Relaxed structures: Sc2SbS

Films of Sc2SbS with (11-20) faces were cut to different thicknesses. Each has the bulk's composition, and bare surfaces. Indices refer to the conventional cell of the ordered crystal (R3m). The in-plane lattice was held at the bulk's, and all atoms relaxed.

Sc2SbS (R3m), relaxed in r2SCAN:
{"group": "R3m", "cell": {"a": 3.821, "c": 20.302}, "sites": [["S", "3a", 0, 0, 0.5991], ["Sb", "3a", 0, 0, 0.4287], ["Sc", "3a", 0, 0, 0.0019], ["Sc", "3a", 0, 0, 0.1898]]}

Sc2SbS (R3m), relaxed in PBEsol:
{"group": "R3m", "cell": {"a": 3.702, "c": 20.536}, "sites": [["S", "3a", 0, 0, 0.5983], ["Sb", "3a", 0, 0, 0.4287], ["Sc", "3a", 0, 0, 0.1933], ["Sc", "3a", 0, 0, 0.9991]]}

Sc2SbS (R3m), relaxed in r2SCAN+SOC:
{"group": "R3m", "cell": {"a": 3.82, "c": 20.306}, "sites": [["S", "3a", 0, 0, 0.5991], ["Sb", "3a", 0, 0, 0.4287], ["Sc", "3a", 0, 0, 0.0018], ["Sc", "3a", 0, 0, 0.1898]]}

The (11-20) surface of Sc2SbS (R3m), 3.7 Å film, relaxed in r2SCAN:
8
Lattice="7.1168 -0.089 0 -1.9731 6.3182 0 0 0 14.8513" pbc="T T F"
Sb 4.905 0.727 5.824
S -0.337 5.634 6.832
Sc 5.73 3.269 7.006
Sc 1.869 4.57 7.199
Sc 2.856 1.411 7.653
Sc 6.716 0.11 7.846
S 0.65 2.475 8.019
Sb 3.918 3.886 9.027

The (11-20) surface of Sc2SbS (R3m), 3.7 Å film, relaxed in PBEsol:
8
Lattice="7.1715 0.0001 0 -1.9116 6.1213 0 0 0 14.8513" pbc="T T F"
Sb 4.952 0.745 5.842
S -0.271 5.495 6.81
Sc 5.816 3.258 6.992
Sc 1.938 4.462 7.196
Sc 2.894 1.401 7.655
Sc 6.771 0.197 7.86
S 0.685 2.435 8.041
Sb 3.997 3.806 9.009

The (11-20) surface of Sc2SbS (R3m), 3.7 Å film, relaxed in r2SCAN+SOC:
8
Lattice="7.1183 -0.0875 0 -1.9722 6.3154 0 0 0 14.8513" pbc="T T F"
Sb 4.907 0.726 5.825
S -0.336 5.632 6.831
Sc 5.731 3.269 7.004
Sc 1.87 4.57 7.201
Sc 2.856 1.413 7.651
Sc 6.718 0.111 7.847
S 0.65 2.475 8.021
Sb 3.921 3.884 9.026

The (11-20) surface of Sc2SbS (R3m), 5.6 Å film, relaxed in r2SCAN:
12
Lattice="7.1168 -0.089 0 -1.9731 6.3182 0 0 0 16.7026" pbc="T T F"
Sb 5.105 0.519 6.053
S -0.395 5.593 6.501
Sc 2.581 1.562 6.727
Sc 5.987 3.121 6.66
Sc 6.992 -0.014 8.351
S 0.641 2.572 8.351
Sb 3.822 3.645 8.351
Sc 1.448 5.332 8.351
Sc 2.581 1.562 9.975
Sc 5.987 3.121 10.043
S -0.395 5.593 10.201
Sb 5.105 0.519 10.649

The (11-20) surface of Sc2SbS (R3m), 5.6 Å film, relaxed in PBEsol:
12
Lattice="7.1715 0.0001 0 -1.9116 6.1213 0 0 0 16.7026" pbc="T T F"
Sb 5.102 0.533 6.172
S -0.321 5.455 6.497
Sc 2.584 1.596 6.714
Sc 6.104 3.108 6.687
Sc 7.106 0.077 8.351
S 0.723 2.524 8.351
Sb 3.918 3.577 8.351
Sc 1.487 5.135 8.351
Sc 2.584 1.596 9.988
Sc 6.104 3.108 10.015
S -0.321 5.455 10.206
Sb 5.102 0.533 10.531

The (11-20) surface of Sc2SbS (R3m), 5.6 Å film, relaxed in r2SCAN+SOC:
12
Lattice="7.1183 -0.0875 0 -1.9722 6.3154 0 0 0 16.7026" pbc="T T F"
Sb 5.104 0.521 6.053
S -0.393 5.591 6.503
Sc 2.58 1.563 6.729
Sc 5.99 3.121 6.659
Sc 6.993 -0.014 8.351
S 0.64 2.569 8.351
Sb 3.826 3.645 8.351
Sc 1.453 5.331 8.351
Sc 2.58 1.563 9.974
Sc 5.99 3.121 10.044
S -0.393 5.591 10.2
Sb 5.104 0.521 10.65

The (11-20) surface of Sc2SbS (R3m), 7.4 Å film, relaxed in r2SCAN:
16
Lattice="7.1168 -0.089 0 -1.9731 6.3182 0 0 0 18.5539" pbc="T T F"
Sb 5.11 0.504 5.998
S -0.35 5.573 6.475
Sc 5.993 3.107 6.658
Sc 2.653 1.549 6.777
Sc 7.017 -0.002 8.18
S 0.604 2.56 8.304
Sb 3.885 3.651 8.335
Sc 1.396 5.142 8.362
Sb 4.872 0.492 10.219
Sc 2.382 1.983 10.191
S -0.382 5.719 10.249
Sc 6.03 3.157 10.374
Sc 1.666 4.709 11.777
Sc 6.979 -0.052 11.896
S 0.636 2.414 12.079
Sb 4.123 3.663 12.556

The (11-20) surface of Sc2SbS (R3m), 7.4 Å film, relaxed in PBEsol:
16
Lattice="7.1715 0.0001 0 -1.9116 6.1213 0 0 0 18.5539" pbc="T T F"
Sb 5.106 0.487 6.217
S -0.291 5.442 6.463
Sc 6.068 3.096 6.731
Sc 2.644 1.6 6.798
Sc 0 0.077 8.263
S 0.69 2.505 8.324
Sc 1.437 4.997 8.327
Sb 3.956 3.597 8.398
Sb 4.911 0.536 10.155
Sc 2.392 1.936 10.226
S -0.266 5.565 10.23
Sc -0.956 3.137 10.291
Sc 7.024 0.035 11.823
Sc 1.688 4.661 11.756
S 0.665 2.381 12.091
Sb 4.15 3.548 12.337

The (11-20) surface of Sc2SbS (R3m), 7.4 Å film, relaxed in r2SCAN+SOC:
16
Lattice="7.1183 -0.0875 0 -1.9722 6.3154 0 0 0 18.5539" pbc="T T F"
Sb 5.11 0.504 6.001
S -0.349 5.572 6.475
Sc 5.994 3.107 6.658
Sc 2.652 1.552 6.778
Sc 7.02 -0.001 8.181
S 0.606 2.559 8.304
Sb 3.887 3.649 8.336
Sc 1.397 5.138 8.36
Sb 4.873 0.492 10.217
Sc 2.383 1.98 10.194
S -0.38 5.717 10.25
Sc 6.034 3.156 10.373
Sc 1.666 4.71 11.776
Sc 6.98 -0.05 11.896
S 0.637 2.414 12.079
Sb 4.124 3.662 12.553

The (11-20) surface of Sc2SbS (R3m), 9.3 Å film, relaxed in r2SCAN:
20
Lattice="7.1168 -0.089 0 -1.9731 6.3182 0 0 0 20.4051" pbc="T T F"
Sb 5.112 0.497 5.987
S -0.354 5.581 6.471
Sc 2.653 1.567 6.742
Sc 6.001 3.096 6.66
Sc 7.021 -0.035 8.224
S 0.654 2.546 8.3
Sb 3.88 3.62 8.321
Sc 1.429 5.183 8.306
Sb 4.91 0.451 10.203
Sc 2.364 1.859 10.203
Sc 6.114 3.111 10.203
S -0.416 5.68 10.203
S 0.654 2.546 12.105
Sb 3.88 3.62 12.084
Sc 1.429 5.183 12.099
Sc 7.021 -0.035 12.181
Sc 2.653 1.567 13.663
Sc 6.001 3.096 13.745
S -0.354 5.581 13.934
Sb 5.112 0.497 14.418

The (11-20) surface of Sc2SbS (R3m), 9.3 Å film, relaxed in PBEsol:
20
Lattice="7.1715 0.0001 0 -1.9116 6.1213 0 0 0 20.4051" pbc="T T F"
Sb 5.119 0.48 6.163
S -0.298 5.444 6.51
Sc 6.075 3.081 6.72
Sc 2.672 1.59 6.793
Sc 7.126 0.062 8.307
S 0.715 2.493 8.31
Sc 1.471 5.013 8.337
Sb 3.972 3.567 8.405
Sb 4.931 0.504 10.203
Sc 2.36 1.875 10.203
Sc -0.908 3.115 10.203
S -0.305 5.546 10.203
Sb 3.972 3.567 12.001
Sc 7.126 0.062 12.098
S 0.715 2.493 12.095
Sc 1.471 5.013 12.069
Sc 2.672 1.59 13.612
Sc 6.075 3.081 13.685
S -0.298 5.444 13.895
Sb 5.119 0.48 14.242

The (11-20) surface of Sc2SbS (R3m), 9.3 Å film, relaxed in r2SCAN+SOC:
20
Lattice="7.1183 -0.0875 0 -1.9722 6.3154 0 0 0 20.4051" pbc="T T F"
Sb 5.112 0.498 5.988
S -0.354 5.58 6.471
Sc 2.653 1.568 6.743
Sc 6.005 3.096 6.659
Sc 7.021 -0.034 8.224
S 0.654 2.544 8.301
Sb 3.883 3.619 8.32
Sc 1.431 5.179 8.305
Sb 4.911 0.453 10.203
Sc 2.368 1.859 10.203
Sc 6.115 3.112 10.203
S -0.415 5.679 10.203
S 0.654 2.544 12.104
Sb 3.883 3.619 12.086
Sc 1.431 5.179 12.1
Sc 7.021 -0.034 12.181
Sc 2.653 1.568 13.663
Sc 6.005 3.096 13.746
S -0.354 5.58 13.934
Sb 5.112 0.498 14.417
